Relaxed structures: K4AgAuSb2

One point defect at a time was put into K4AgAuSb2: Au-on-Ag antisite; Sb-on-Au antisite. The perfect cell has 32 atoms. Its lattice was held, and the atoms relaxed.

A neutral Au-on-Ag antisite in K4AgAuSb2 (C2/m), 32-atom cell, relaxed in PBE (VASP):
{"group": "C2/m", "cell": {"a": 12.943, "b": 21.223, "c": 10.369, "beta": 128.04}, "sites": [["Ag", "2b", 0, 0.5, 0], ["Ag", "4f", 0.25, 0.25, 0.5], ["Au", "2a", 0, 0, 0], ["Au", "4h", 0, 0.2504, 0.5], ["Au", "4i", 0.238, 0.5, 0.9988], ["K", "8j", 0.0406, 0.0848, 0.3352], ["K", "8j", 0.0475, 0.4132, 0.3469], ["K", "8j", 0.2041, 0.1643, 0.1544], ["K", "8j", 0.205, 0.3363, 0.1577], ["Sb", "4i", 0.2435, 0.5, 0.7442], ["Sb", "4i", 0.2436, 0, 0.7285], ["Sb", "8j", 0.0075, 0.2497, 0.7647]]}

A neutral Sb-on-Au antisite in K4AgAuSb2 (C2/m), 32-atom cell, spin-polarized, relaxed in PBE (VASP):
{"group": "C2/m", "cell": {"a": 12.943, "b": 21.223, "c": 10.369, "beta": 128.04}, "sites": [["Ag", "4h", 0, 0.2509, 0.5], ["Ag", "4i", 0.233, 0, 0.9877], ["Au", "2b", 0, 0.5, 0], ["Au", "4f", 0.25, 0.25, 0.5], ["K", "8j", 0.0427, 0.159, 0.8428], ["K", "8j", 0.0491, 0.3322, 0.844], ["K", "8j", 0.2032, 0.4146, 0.6488], ["K", "8j", 0.2222, 0.0897, 0.673], ["Sb", "2a", 0, 0, 0], ["Sb", "4i", 0.0081, 0.5, 0.748], ["Sb", "4i", 0.0112, 0, 0.3152], ["Sb", "8j", 0.2419, 0.2473, 0.2348]]}
